Relaxed structures: MgTi

In MgTi, every Mg atom was replaced by Al, Zn or Ag. Each began in the structure of MgTi, and the atoms and the lattice relaxed within its symmetry.

MgTi (Cmme), relaxed in r2SCAN (our DFT code):
{"group": "Cmme", "cell": {"a": 3.943, "b": 4.219, "c": 9.348}, "sites": [["Mg", "4g", 0, 0.25, 0.8657], ["Ti", "4g", 0, 0.25, 0.3965]]}

MgTi (Cmme), relaxed in PBEsol (our DFT code):
{"group": "Cmme", "cell": {"a": 3.922, "b": 4.187, "c": 9.275}, "sites": [["Mg", "4g", 0, 0.25, 0.8645], ["Ti", "4g", 0, 0.25, 0.3967]]}

MgTi (Cmme), relaxed in LDA (GPAW):
{"group": "Cmme", "cell": {"a": 3.83, "b": 4.162, "c": 9.157}, "sites": [["Mg", "4g", 0, 0.25, 0.8646], ["Ti", "4g", 0, 0.25, 0.3958]]}

AlTi (Cmme), relaxed in r2SCAN (our DFT code):
{"group": "Cmme", "cell": {"a": 4.002, "b": 4.005, "c": 8.157}, "sites": [["Al", "4g", 0, 0.25, 0.8768], ["Ti", "4g", 0, 0.25, 0.3699]]}

AlTi (started in Cmme), relaxed in PBEsol (our DFT code) (doubtful: it relaxed to a cell whose proportions differ from the given one's by over 8%):
{"group": "P4/nmm", "origin": 2, "cell": {"a": 2.808, "c": 8.184}, "sites": [["Al", "2c", 0.25, 0.25, 0.1258], ["Ti", "2c", 0.25, 0.25, 0.6267]]}

AlTi (Cmme), relaxed in LDA (GPAW):
{"group": "Cmme", "cell": {"a": 3.929, "b": 3.931, "c": 8.114}, "sites": [["Al", "4g", 0, 0.25, 0.874], ["Ti", "4g", 0, 0.25, 0.3732]]}

ZnTi (P4/nmm), relaxed in r2SCAN (our DFT code):
{"group": "P4/nmm", "origin": 2, "cell": {"a": 2.866, "c": 7.505}, "sites": [["Ti", "2c", 0.25, 0.25, 0.6352], ["Zn", "2c", 0.25, 0.25, 0.1081]]}

ZnTi (P4/nmm), relaxed in PBEsol (our DFT code):
{"group": "P4/nmm", "origin": 2, "cell": {"a": 2.814, "c": 7.599}, "sites": [["Ti", "2c", 0.25, 0.25, 0.6341], ["Zn", "2c", 0.25, 0.25, 0.1108]]}

ZnTi (P4/nmm), relaxed in LDA (GPAW):
{"group": "P4/nmm", "origin": 2, "cell": {"a": 2.768, "c": 7.544}, "sites": [["Ti", "2c", 0.25, 0.25, 0.6347], ["Zn", "2c", 0.25, 0.25, 0.1102]]}

AgTi (P4/nmm), relaxed in LDA (GPAW):
{"group": "P4/nmm", "origin": 2, "cell": {"a": 2.822, "c": 8.033}, "sites": [["Ag", "2c", 0.25, 0.25, 0.1267], ["Ti", "2c", 0.25, 0.25, 0.6173]]}

AgTi (Cmme), held on the lattice of MgTi, relaxed in r2SCAN (our DFT code):
{"group": "Cmme", "cell": {"a": 3.943, "b": 4.22, "c": 9.348}, "sites": [["Ag", "4g", 0, 0.25, 0.8607], ["Ti", "4g", 0, 0.25, 0.3941]]}

AgTi (Cmme), held on the lattice of MgTi, relaxed in PBEsol (our DFT code):
{"group": "Cmme", "cell": {"a": 3.922, "b": 4.187, "c": 9.275}, "sites": [["Ag", "4g", 0, 0.25, 0.8634], ["Ti", "4g", 0, 0.25, 0.3927]]}

AgTi (Cmme), held on the lattice of MgTi, relaxed in LDA (GPAW):
{"group": "Cmme", "cell": {"a": 3.837, "b": 4.154, "c": 9.154}, "sites": [["Ag", "4g", 0, 0.25, 0.8673], ["Ti", "4g", 0, 0.25, 0.3905]]}
